Relaxed structures: PtPdSi

In strained PtPdSi, one Pt atom in 8 was replaced by Ni or Au. All runs used one cell of 24 atoms, in which the atoms and the lattice normal to the strained plane relaxed.

Ni substituting for Pt in PtPdSi (I-4m2), under +3% of biaxial strain in the (001) plane, 1 in 8, relaxed in PBEsol (VASP):
{"group": "I-4m2", "cell": {"a": 8.25, "c": 10.927}, "sites": [["Ni", "2a", 0, 0, 0], ["Pd", "2c", 0, 0.5, 0.25], ["Pd", "2d", 0, 0.5, 0.75], ["Pd", "4e", 0, 0, 0.2453], ["Pd", "8g", 0.2479, 0.2479, 0], ["Pt", "2b", 0, 0, 0.5], ["Pt", "4f", 0, 0.5, 0.0002], ["Pt", "8h", 0.2499, 0.2501, 0.75], ["Si", "8i", 0, 0.2473, 0.8772], ["Si", "8i", 0, 0.2491, 0.3748]]}

Au substituting for Pt in PtPdSi (I-4m2), under +3% of biaxial strain in the (001) plane, 1 in 8, relaxed in PBEsol (VASP):
{"group": "I-4m2", "cell": {"a": 8.25, "c": 11.021}, "sites": [["Au", "2a", 0, 0, 0], ["Pd", "2c", 0, 0.5, 0.25], ["Pd", "2d", 0, 0.5, 0.75], ["Pd", "4e", 0, 0, 0.249], ["Pd", "8g", 0.2492, 0.2492, 0], ["Pt", "2b", 0, 0, 0.5], ["Pt", "4f", 0, 0.5, 0.0006], ["Pt", "8h", 0.249, 0.251, 0.25], ["Si", "8i", 0, 0.2496, 0.3755], ["Si", "8i", 0, 0.2566, 0.8714]]}
